Relaxed structures: Hf2Zr2TaS10

One point defect at a time was put into Hf2Zr2TaS10: S vacancy (site 1 of 5); Zr vacancy; H interstitial. The perfect cell has 45 atoms. Its lattice was held, and the atoms relaxed.

Hf2Zr2TaS10 (P-3m1), relaxed in r2SCAN+D3(BJ)-ATM:
{"group": "P-3m1", "cell": {"a": 3.598, "c": 29.519}, "sites": [["Hf", "2c", 0, 0, 0.3994], ["S", "2d", "1/3", "2/3", 0.1482], ["S", "2d", "1/3", "2/3", 0.3502], ["S", "2d", "1/3", "2/3", 0.5515], ["S", "2d", "1/3", "2/3", 0.7518], ["S", "2d", "1/3", "2/3", 0.9521], ["Ta", "1a", 0, 0, 0], ["Zr", "2c", 0, 0, 0.1983]]}

A neutral S vacancy (site 1 of 5) in Hf2Zr2TaS10 (P-3m1), 45-atom cell, relaxed in r2SCAN+D3(BJ):
{"group": "P31m", "cell": {"a": 6.224, "c": 29.33}, "sites": [["Hf", "3c", 0, 0.3333, 0.6006], ["Hf", "3c", 0, 0.3335, 0.3994], ["S", "1a", 0, 0, 0.3498], ["S", "1a", 0, 0, 0.551], ["S", "1a", 0, 0, 0.7513], ["S", "1a", 0, 0, 0.9516], ["S", "2b", "1/3", "2/3", 0.1458], ["S", "2b", "1/3", "2/3", 0.3496], ["S", "2b", "1/3", "2/3", 0.551], ["S", "2b", "1/3", "2/3", 0.7513], ["S", "2b", "1/3", "2/3", 0.952], ["S", "3c", 0, 0.6667, 0.8521], ["S", "3c", 0, "2/3", 0.65], ["S", "3c", 0, 0.6667, 0.4487], ["S", "3c", 0, 0.6672, 0.0485], ["S", "3c", 0, 0.6955, 0.2479], ["Ta", "3c", 0, 0.3317, 0], ["Zr", "3c", 0, "1/3", 0.8017], ["Zr", "3c", 0, 0.3805, 0.2007]]}

A neutral S vacancy (site 1 of 5) in Hf2Zr2TaS10 (P-3m1), 45-atom cell, relaxed in rVV10:
{"group": "P31m", "cell": {"a": 6.29, "c": 29.257}, "sites": [["Hf", "3c", 0, 0.3333, 0.6005], ["Hf", "3c", 0, 0.3336, 0.3995], ["S", "1a", 0, 0, 0.3492], ["S", "1a", 0, 0, 0.5501], ["S", "1a", 0, 0, 0.7505], ["S", "1a", 0, 0, 0.951], ["S", "2b", "1/3", "2/3", 0.1451], ["S", "2b", "1/3", "2/3", 0.3489], ["S", "2b", "1/3", "2/3", 0.5501], ["S", "2b", "1/3", "2/3", 0.7505], ["S", "2b", "1/3", "2/3", 0.9511], ["S", "3c", 0, 0.6667, 0.8527], ["S", "3c", 0, "2/3", 0.6507], ["S", "3c", 0, 0.6667, 0.4497], ["S", "3c", 0, 0.6678, 0.0495], ["S", "3c", 0, 0.6953, 0.2486], ["Ta", "3c", 0, 0.333, 0.0001], ["Zr", "3c", 0, "1/3", 0.8015], ["Zr", "3c", 0, 0.3807, 0.2007]]}

A neutral S vacancy (site 1 of 5) in Hf2Zr2TaS10 (P-3m1), 45-atom cell, relaxed in r2SCAN+D3(BJ)-ATM:
{"group": "P31m", "cell": {"a": 6.232, "c": 29.519}, "sites": [["Hf", "3c", 0, "1/3", 0.6006], ["Hf", "3c", 0, 0.3335, 0.3993], ["S", "1a", 0, 0, 0.3501], ["S", "1a", 0, 0, 0.5513], ["S", "1a", 0, 0, 0.7517], ["S", "1a", 0, 0, 0.9518], ["S", "2b", "1/3", "2/3", 0.1463], ["S", "2b", "1/3", "2/3", 0.3499], ["S", "2b", "1/3", "2/3", 0.5513], ["S", "2b", "1/3", "2/3", 0.7517], ["S", "2b", "1/3", "2/3", 0.9524], ["S", "3c", 0, 0.6666, 0.8518], ["S", "3c", 0, 0.6667, 0.6497], ["S", "3c", 0, 0.6667, 0.4483], ["S", "3c", 0, 0.667, 0.0481], ["S", "3c", 0, 0.6959, 0.2477], ["Ta", "3c", 0, 0.3308, 0], ["Zr", "3c", 0, 0.3333, 0.8017], ["Zr", "3c", 0, 0.381, 0.2009]]}

A neutral Zr vacancy in Hf2Zr2TaS10 (P-3m1), 45-atom cell, relaxed in r2SCAN+D3(BJ):
{"group": "P31m", "cell": {"a": 6.224, "c": 29.33}, "sites": [["Hf", "1a", 0, 0, 0.3952], ["Hf", "1a", 0, 0, 0.5996], ["Hf", "2b", "1/3", "2/3", 0.3954], ["Hf", "2b", "1/3", "2/3", 0.5996], ["S", "3c", 0, 0.3276, 0.2443], ["S", "3c", 0, 0.333, 0.4452], ["S", "3c", 0, 0.3333, 0.8543], ["S", "3c", 0, 0.3333, 0.6494], ["S", "3c", 0, 0.3355, 0.0531], ["S", "3c", 0, 0.6663, 0.346], ["S", "3c", 0, 0.6666, 0.7534], ["S", "3c", 0, 0.6667, 0.5502], ["S", "3c", 0, 0.6678, 0.9566], ["S", "3c", 0, 0.6688, 0.1471], ["Ta", "1a", 0, 0, 0.0058], ["Ta", "2b", "1/3", "2/3", 0.0046], ["Zr", "1a", 0, 0, 0.8036], ["Zr", "2b", "1/3", "2/3", 0.1964], ["Zr", "2b", "1/3", "2/3", 0.8036]]}

A neutral Zr vacancy in Hf2Zr2TaS10 (P-3m1), 45-atom cell, relaxed in rVV10:
{"group": "P31m", "cell": {"a": 6.29, "c": 29.257}, "sites": [["Hf", "1a", 0, 0, 0.3956], ["Hf", "1a", 0, 0, 0.5993], ["Hf", "2b", "1/3", "2/3", 0.3959], ["Hf", "2b", "1/3", "2/3", 0.5993], ["S", "3c", 0, 0.3279, 0.2461], ["S", "3c", 0, 0.3329, 0.4464], ["S", "3c", 0, 0.3333, 0.8544], ["S", "3c", 0, 0.3333, 0.6499], ["S", "3c", 0, 0.3355, 0.0534], ["S", "3c", 0, 0.6662, 0.3456], ["S", "3c", 0, 0.6666, 0.7522], ["S", "3c", 0, 0.6667, 0.5491], ["S", "3c", 0, 0.6678, 0.955], ["S", "3c", 0, 0.6703, 0.1476], ["Ta", "1a", 0, 0, 0.0053], ["Ta", "2b", "1/3", "2/3", 0.0039], ["Zr", "1a", 0, 0, 0.803], ["Zr", "2b", "1/3", "2/3", 0.1974], ["Zr", "2b", "1/3", "2/3", 0.8031]]}

A neutral Zr vacancy in Hf2Zr2TaS10 (P-3m1), 45-atom cell, relaxed in r2SCAN+D3(BJ)-ATM:
{"group": "P31m", "cell": {"a": 6.232, "c": 29.519}, "sites": [["Hf", "1a", 0, 0, 0.395], ["Hf", "1a", 0, 0, 0.5995], ["Hf", "2b", "1/3", "2/3", 0.3952], ["Hf", "2b", "1/3", "2/3", 0.5995], ["S", "3c", 0, 0.3286, 0.244], ["S", "3c", 0, 0.3331, 0.4446], ["S", "3c", 0, 0.3333, 0.854], ["S", "3c", 0, 0.3333, 0.649], ["S", "3c", 0, 0.3353, 0.053], ["S", "3c", 0, 0.6663, 0.3461], ["S", "3c", 0, 0.6667, 0.7538], ["S", "3c", 0, 0.6667, 0.5505], ["S", "3c", 0, 0.6677, 0.9572], ["S", "3c", 0, 0.6682, 0.1472], ["Ta", "1a", 0, 0, 0.006], ["Ta", "2b", "1/3", "2/3", 0.0049], ["Zr", "1a", 0, 0, 0.8037], ["Zr", "2b", "1/3", "2/3", 0.1963], ["Zr", "2b", "1/3", "2/3", 0.8037]]}

A neutral H interstitial in Hf2Zr2TaS10 (P-3m1), 45-atom cell, relaxed in r2SCAN+D3(BJ):
{"group": "P31m", "cell": {"a": 6.224, "c": 29.33}, "sites": [["H", "1a", 0, 0, 0.4919], ["Hf", "3c", 0, 0.6504, 0.3962], ["Hf", "3c", 0, 0.6666, 0.6013], ["S", "1a", 0, 0, 0.0474], ["S", "1a", 0, 0, 0.2473], ["S", "1a", 0, 0, 0.4458], ["S", "1a", 0, 0, 0.6505], ["S", "1a", 0, 0, 0.8518], ["S", "2b", "1/3", "2/3", 0.0474], ["S", "2b", "1/3", "2/3", 0.2474], ["S", "2b", "1/3", "2/3", 0.4475], ["S", "2b", "1/3", "2/3", 0.6505], ["S", "2b", "1/3", "2/3", 0.8518], ["S", "3c", 0, 0.3257, 0.3476], ["S", "3c", 0, 0.3333, 0.9509], ["S", "3c", 0, "1/3", 0.751], ["S", "3c", 0, 0.3333, 0.5512], ["S", "3c", 0, 0.3334, 0.1465], ["Ta", "3c", 0, 0.6667, 0.9991], ["Zr", "3c", 0, "2/3", 0.8014], ["Zr", "3c", 0, 0.6667, 0.1969]]}

A neutral H interstitial in Hf2Zr2TaS10 (P-3m1), 45-atom cell, relaxed in rVV10:
{"group": "P31m", "cell": {"a": 6.29, "c": 29.257}, "sites": [["H", "1a", 0, 0, 0.4927], ["Hf", "3c", 0, 0.6489, 0.396], ["Hf", "3c", 0, 0.6666, 0.6014], ["S", "1a", 0, 0, 0.0483], ["S", "1a", 0, 0, 0.2479], ["S", "1a", 0, 0, 0.4461], ["S", "1a", 0, 0, 0.6513], ["S", "1a", 0, 0, 0.8525], ["S", "2b", "1/3", "2/3", 0.0483], ["S", "2b", "1/3", "2/3", 0.248], ["S", "2b", "1/3", "2/3", 0.4483], ["S", "2b", "1/3", "2/3", 0.6513], ["S", "2b", "1/3", "2/3", 0.8525], ["S", "3c", 0, 0.3248, 0.3467], ["S", "3c", 0, "1/3", 0.7504], ["S", "3c", 0, 0.3333, 0.95], ["S", "3c", 0, 0.3334, 0.1458], ["S", "3c", 0, 0.3336, 0.5505], ["Ta", "3c", 0, 0.6667, 0.9991], ["Zr", "3c", 0, "2/3", 0.8014], ["Zr", "3c", 0, 0.6667, 0.1968]]}

A neutral H interstitial in Hf2Zr2TaS10 (P-3m1), 45-atom cell, relaxed in r2SCAN+D3(BJ)-ATM:
{"group": "P31m", "cell": {"a": 6.232, "c": 29.519}, "sites": [["H", "1a", 0, 0, 0.4913], ["Hf", "3c", 0, 0.6502, 0.3962], ["Hf", "3c", 0, 0.6667, 0.6012], ["S", "1a", 0, 0, 0.0471], ["S", "1a", 0, 0, 0.2469], ["S", "1a", 0, 0, 0.4455], ["S", "1a", 0, 0, 0.6501], ["S", "1a", 0, 0, 0.8514], ["S", "2b", "1/3", "2/3", 0.0471], ["S", "2b", "1/3", "2/3", 0.2471], ["S", "2b", "1/3", "2/3", 0.4471], ["S", "2b", "1/3", "2/3", 0.6501], ["S", "2b", "1/3", "2/3", 0.8515], ["S", "3c", 0, 0.3255, 0.348], ["S", "3c", 0, 0.3333, 0.5515], ["S", "3c", 0, 0.3333, 0.9513], ["S", "3c", 0, 0.3333, 0.7513], ["S", "3c", 0, 0.3334, 0.1469], ["Ta", "3c", 0, 0.6667, 0.9992], ["Zr", "3c", 0, "2/3", 0.8014], ["Zr", "3c", 0, 0.6667, 0.1969]]}
